Relaxed structures: Ga8Al8ON15

A second O atom was put on N sites at different distances from the first, in O-doped GaAlN2. All runs used one cell of 32 atoms, in which the atoms and the lattice relaxed.

Ga8Al8ON15 (R3m), relaxed in r2SCAN:
{"group": "R3m", "cell": {"a": 6.288, "c": 30.838}, "sites": [["Al", "3a", 0, 0, 0.0008], ["Al", "3a", 0, 0, 0.7473], ["Al", "9b", 0.0007, 0.5004, 0.7489], ["Al", "9b", 0.1667, 0.3334, 0.3341], ["Ga", "3a", 0, 0, 0.2517], ["Ga", "3a", 0, 0, 0.4997], ["Ga", "9b", 0.0007, 0.5004, 0.2511], ["Ga", "9b", 0.1709, 0.3417, 0.8333], ["N", "3a", 0, 0, 0.0624], ["N", "3a", 0, 0, 0.3152], ["N", "3a", 0, 0, 0.5626], ["N", "9b", 0.0003, 0.5002, 0.5625], ["N", "9b", 0.1667, 0.3334, 0.6481], ["N", "9b", 0.1667, 0.3334, 0.3959], ["N", "9b", 0.1669, 0.3337, 0.1436], ["O", "3a", 0, 0, 0.8077]]}

Ga8Al8ON15 (R3m), relaxed in PBEsol:
{"group": "R3m", "cell": {"a": 6.293, "c": 30.84}, "sites": [["Al", "3a", 0, 0, 0.0007], ["Al", "3a", 0, 0, 0.7474], ["Al", "9b", 0.0008, 0.5004, 0.7488], ["Al", "9b", 0.1667, 0.3334, 0.3341], ["Ga", "3a", 0, 0, 0.2516], ["Ga", "3a", 0, 0, 0.4997], ["Ga", "9b", 0.0008, 0.5004, 0.2511], ["Ga", "9b", 0.1711, 0.3423, 0.8333], ["N", "3a", 0, 0, 0.0625], ["N", "3a", 0, 0, 0.315], ["N", "3a", 0, 0, 0.5626], ["N", "9b", 0.0005, 0.5002, 0.5625], ["N", "9b", 0.1667, 0.3334, 0.396], ["N", "9b", 0.1667, 0.3334, 0.648], ["N", "9b", 0.167, 0.3339, 0.1437], ["O", "3a", 0, 0, 0.8082]]}

Ga4Al4ON7 (Cm), close pair, relaxed in r2SCAN:
{"group": "Cm", "cell": {"a": 10.911, "b": 6.294, "c": 10.911, "beta": 109.55}, "sites": [["Al", "2a", 0.0003, 0, 0.0013], ["Al", "2a", 0.2491, 0, 0.2469], ["Al", "2a", 0.2531, 0.5, 0.2429], ["Al", "2a", 0.4999, 0, 0.9968], ["Al", "4b", 0.2502, 0.2508, 0.0022], ["Al", "4b", 0.4961, 0.2591, 0.249], ["Ga", "2a", 0.0051, 0, 0.4992], ["Ga", "2a", 0.2511, 0.5, 0.7533], ["Ga", "2a", 0.252, 0, 0.7546], ["Ga", "2a", 0.4998, 0, 0.4991], ["Ga", "4b", 0.0012, 0.25, 0.7531], ["Ga", "4b", 0.248, 0.2425, 0.5008], ["N", "2a", 0.0626, 0, 0.6873], ["N", "2a", 0.0627, 0, 0.187], ["N", "2a", 0.0627, 0.5, 0.688], ["N", "2a", 0.3107, 0, 0.4307], ["N", "2a", 0.3148, 0.5, 0.9443], ["N", "2a", 0.3163, 0, 0.947], ["N", "4b", 0.0608, 0.2522, 0.4303], ["N", "4b", 0.0646, 0.2501, 0.9451], ["N", "4b", 0.3121, 0.2487, 0.1875], ["N", "4b", 0.3128, 0.2502, 0.6878], ["O", "2a", 0.0627, 0.5, 0.1879], ["O", "2a", 0.3052, 0.5, 0.4221]]}

Ga4Al4ON7 (Cm), close pair, relaxed in PBEsol:
{"group": "Cm", "cell": {"a": 10.922, "b": 6.3, "c": 10.914, "beta": 109.57}, "sites": [["Al", "2a", 0.0003, 0, 0.0012], ["Al", "2a", 0.249, 0, 0.2467], ["Al", "2a", 0.2531, 0.5, 0.2434], ["Al", "2a", 0.4997, 0, 0.9967], ["Al", "4b", 0.2502, 0.2507, 0.0019], ["Al", "4b", 0.4962, 0.2588, 0.2487], ["Ga", "2a", 0.0053, 0, 0.4994], ["Ga", "2a", 0.251, 0.5, 0.7532], ["Ga", "2a", 0.2519, 0, 0.7545], ["Ga", "2a", 0.4997, 0, 0.4991], ["Ga", "4b", 0.0012, 0.2502, 0.7531], ["Ga", "4b", 0.2479, 0.2423, 0.5008], ["N", "2a", 0.0626, 0, 0.6874], ["N", "2a", 0.0627, 0.5, 0.6879], ["N", "2a", 0.0627, 0, 0.1871], ["N", "2a", 0.3108, 0, 0.4311], ["N", "2a", 0.3147, 0.5, 0.9439], ["N", "2a", 0.316, 0, 0.9464], ["N", "4b", 0.0608, 0.2522, 0.4307], ["N", "4b", 0.0646, 0.2501, 0.9447], ["N", "4b", 0.3121, 0.2488, 0.1875], ["N", "4b", 0.3128, 0.2502, 0.6878], ["O", "2a", 0.0627, 0.5, 0.1881], ["O", "2a", 0.3062, 0.5, 0.4236]]}

Ga4Al4ON7 (R3m), middle pair, relaxed in r2SCAN:
{"group": "R3m", "cell": {"a": 6.298, "c": 30.862}, "sites": [["Al", "3a", 0, 0, 0.7474], ["Al", "3a", 0, 0, 0.9986], ["Al", "9b", 0.1673, 0.3347, 0.3339], ["Al", "9b", 0.1743, 0.3485, 0.083], ["Ga", "3a", 0, 0, 0.2513], ["Ga", "3a", 0, 0, 0.4991], ["Ga", "9b", 0.1669, 0.3338, 0.5844], ["Ga", "9b", 0.1727, 0.3455, 0.8337], ["N", "3a", 0, 0, 0.3151], ["N", "3a", 0, 0, 0.5625], ["N", "9b", 0.0006, 0.5003, 0.8099], ["N", "9b", 0.0009, 0.5005, 0.5626], ["N", "9b", 0.1672, 0.3344, 0.6486], ["N", "9b", 0.1677, 0.3354, 0.3957], ["O", "3a", 0, 0, 0.0624], ["O", "3a", 0, 0, 0.8081]]}

Ga4Al4ON7 (R3m), middle pair, relaxed in PBEsol:
{"group": "R3m", "cell": {"a": 6.305, "c": 30.853}, "sites": [["Al", "3a", 0, 0, 0.0015], ["Al", "3a", 0, 0, 0.2524], ["Al", "9b", 0.0007, 0.5004, 0.9994], ["Al", "9b", 0.0129, 0.5064, 0.2506], ["Ga", "3a", 0, 0, 0.5007], ["Ga", "3a", 0, 0, 0.7487], ["Ga", "9b", 0.0003, 0.5002, 0.7489], ["Ga", "9b", 0.0119, 0.506, 0.4997], ["N", "3a", 0, 0, 0.4374], ["N", "3a", 0, 0, 0.6851], ["N", "9b", 0.0006, 0.5003, 0.6849], ["N", "9b", 0.0018, 0.5009, 0.9375], ["N", "9b", 0.1668, 0.3335, 0.5233], ["N", "9b", 0.1671, 0.3343, 0.7708], ["O", "3a", 0, 0, 0.1914], ["O", "3a", 0, 0, 0.9376]]}

Ga4Al4ON7 (Cm), far pair, relaxed in r2SCAN:
{"group": "Cm", "cell": {"a": 10.896, "b": 6.287, "c": 10.963, "beta": 109.58}, "sites": [["Al", "2a", 0.0009, 0.5, 0.0035], ["Al", "2a", 0.0044, 0, 0.0041], ["Al", "2a", 0.2479, 0.5, 0.2427], ["Al", "2a", 0.2484, 0, 0.2462], ["Al", "4b", 0.2489, 0.2442, 0.006], ["Al", "4b", 0.4989, 0.2505, 0.247], ["Ga", "2a", 0.0051, 0, 0.4992], ["Ga", "2a", 0.2492, 0.5, 0.7412], ["Ga", "2a", 0.2513, 0, 0.7543], ["Ga", "2a", 0.4997, 0, 0.4977], ["Ga", "4b", 0.0017, 0.25, 0.7536], ["Ga", "4b", 0.2473, 0.2422, 0.4984], ["N", "2a", 0.0618, 0, 0.1869], ["N", "2a", 0.062, 0, 0.6865], ["N", "2a", 0.0625, 0.5, 0.6876], ["N", "2a", 0.0626, 0.5, 0.1882], ["N", "2a", 0.3105, 0, 0.429], ["N", "2a", 0.3145, 0, 0.9453], ["N", "4b", 0.0598, 0.2503, 0.43], ["N", "4b", 0.0639, 0.2509, 0.9442], ["N", "4b", 0.3126, 0.25, 0.1883], ["N", "4b", 0.3132, 0.2464, 0.6859], ["O", "2a", 0.3092, 0.5, 0.4233], ["O", "2a", 0.3174, 0.5, 0.9575]]}

Ga4Al4ON7 (Cm), far pair, relaxed in PBEsol:
{"group": "Cm", "cell": {"a": 10.913, "b": 6.296, "c": 10.95, "beta": 109.58}, "sites": [["Al", "2a", 0.2516, 0.5, 0.7541], ["Al", "2a", 0.2522, 0, 0.7575], ["Al", "2a", 0.4949, 0.5, 0.9959], ["Al", "2a", 0.4988, 0, 0.9965], ["Al", "4b", 0.0011, 0.2496, 0.7531], ["Al", "4b", 0.2511, 0.2561, 0.9944], ["Ga", "2a", 0.0005, 0.5, 0.5022], ["Ga", "2a", 0.2488, 0.5, 0.2457], ["Ga", "2a", 0.2512, 0, 0.2574], ["Ga", "2a", 0.4948, 0.5, 0.5008], ["Ga", "4b", 0.2528, 0.2579, 0.5012], ["Ga", "4b", 0.4984, 0.2501, 0.2466], ["N", "2a", 0.1853, 0.5, 0.0553], ["N", "2a", 0.1893, 0.5, 0.5703], ["N", "2a", 0.4372, 0, 0.8116], ["N", "2a", 0.4377, 0, 0.3122], ["N", "2a", 0.438, 0.5, 0.3134], ["N", "2a", 0.4382, 0.5, 0.8128], ["N", "4b", 0.1869, 0.2523, 0.3133], ["N", "4b", 0.1871, 0.2498, 0.8116], ["N", "4b", 0.4362, 0.2491, 0.0564], ["N", "4b", 0.4401, 0.2495, 0.5693], ["O", "2a", 0.1833, 0, 0.0469], ["O", "2a", 0.1908, 0, 0.5753]]}
